Relaxed structures: V2HfMoO8

In V2HfMoO8, one V atom in 4 was replaced by Ti, Ni or Nb. All runs used one cell of 24 atoms, in which the atoms and the lattice relaxed.

Ti substituting for V in V2HfMoO8 (Cmmm), 1 in 4, spin-polarized, relaxed in PBE (VASP):
24
Lattice="6.6372 0 0 0 -6.6596 0 -3.3186 3.3298 -6.0717" pbc="T T T"
O -1.979 -3.33 -6.063
Mo 0 -3.33 -6.054
O 1.979 -3.33 -6.063
O -1.338 0 -6.058
O 1.338 0 -6.058
V 3.319 -3.33 -4.665
O 0 -1.96 -4.623
O 3.319 -1.353 -4.611
O 3.319 1.353 -4.611
O 0 1.96 -4.623
V 0 0 -4.55
Hf 0 -3.33 -3.036
O 2.066 -3.33 -3.04
O 4.571 -3.33 -3.04
O -1.233 0 -3.017
O 1.233 0 -3.017
Hf 3.319 0 -3.042
Ti 3.319 -3.33 -1.562
O 3.319 -5.307 -1.451
O 3.319 -1.352 -1.451
V 0 0 -1.49
O 0 -4.691 -1.437
O 0 -1.969 -1.437
Mo 0 -3.33 -0.007

Nb substituting for V in V2HfMoO8 (Cmmm), 1 in 4, spin-polarized, relaxed in PBE (VASP):
24
Lattice="6.6948 0 0 0 -6.6919 0 -3.3474 3.3459 -6.105" pbc="T T T"
Mo 0 -3.346 -6.058
V 3.347 -3.346 -4.74
O 0 -1.953 -4.63
O 3.347 -1.359 -4.637
O 3.347 1.359 -4.637
O 0 1.953 -4.63
V 0 0 -4.507
Hf 0 -3.346 -3.05
O 2.074 -3.346 -3.057
O 4.62 -3.346 -3.057
Hf 3.347 0 -3.089
O -1.251 0 -3.013
O 1.251 0 -3.013
O 3.347 -5.346 -1.479
O 0 -4.707 -1.454
Nb 3.347 -3.346 -1.522
O 0 -1.985 -1.454
O 3.347 -1.346 -1.479
V 0 0 -1.477
Mo 0 -3.346 -0.008
O 2.003 -3.346 -0.029
O 4.692 -3.346 -0.029
O 1.358 0 -0.001
O 5.337 0 -0.001
